Ag2Bi2S2TeSe (Pm)

Ag2Bi2S2TeSe was modelled from NaBiSSe (Pmn21; itself made from PbSe by substitution) by making a 2 + 2 superlattice of Se and Te (001) planes (on the ordered crystal's own axes), then replacing Na by Ag.

Method
We optimised the atoms and lattice with plane-wave PBE in VASP, keeping the symmetry. We then ran r2SCAN+rVV10 (VASP) on the result. For comparison we relaxed it with the machine-learned potential PET-MAD-S 1.6.

Computing times, on virtual CPUs of a shared server
Method | k-points | One run
PBE (VASP) | 8×4×3 | 3.3 min on 8 CPUs
r2SCAN+rVV10 (VASP) | 8×4×3 | 4.2 min on 16 CPUs
PET-MAD-S 1.6 | n/a | under 1 s on 1 CPU
One run is the wall time to compute the 16-atom cell from scratch, at fixed geometry with those k-points, plus any analysis of its bands, orbitals and charges, which differs between methods.

An atom moved by 0.9 Å as the cell relaxed, so its bonds may not be those that it was built with. A machine-learned potential finds that this structure, once disturbed, distorts and gains at least 8 meV per atom. The relaxed crystal lies within 0.1 Å of the higher symmetry P21/m. In a test of crystals so near a higher symmetry, about one in twenty had stopped over 1 meV per atom short of its minimum. The density of states is a broadened average over interpolated bands, and can be 20% or more from the value at the Fermi level itself. The formation energy's elemental references include the S8 molecule.

Structure
The crystal is monoclinic (Pm). Its primitive cell in extended XYZ format, in Å:
16
Lattice="-4.1236 0 0 0 0.2647 -7.9952 0 -12.2016 0.4031" pbc="T T T"
Ag 0 -11.065 -4.383
Ag 0 -11.13 0.024
Ag -2.062 -0.899 -5.639
Ag -2.062 -0.961 -1.266
S 0 -7.026 -5.878
S 0 -7.125 -1.856
S -2.062 -4.872 -3.714
S -2.062 -4.701 -7.682
Te 0 -1.489 -3.622
Te -2.062 -10.503 -1.976
Se 0 -1.523 -7.604
Se -2.062 -10.185 -5.992
Bi 0 -4.039 -5.284
Bi 0 -4.177 -1.241
Bi -2.062 -7.979 -0.295
Bi -2.062 -7.823 -4.328

Stability
At 0 K, PET-MAD-S 1.6 finds a vibration that is very soft or unstable.

Properties
Property | PBE | PET-MAD-S 1.6 | r2SCAN+rVV10
Formation energy (eV/atom) | −0.148 | −0.231 | n/a
Volume per atom (Å³) | 25.11 | 24.88 | n/a
Density of states within 0.4 eV of E_F (states/eV per atom) | 0.17 | n/a | 0.13

It has no band gap in PBE.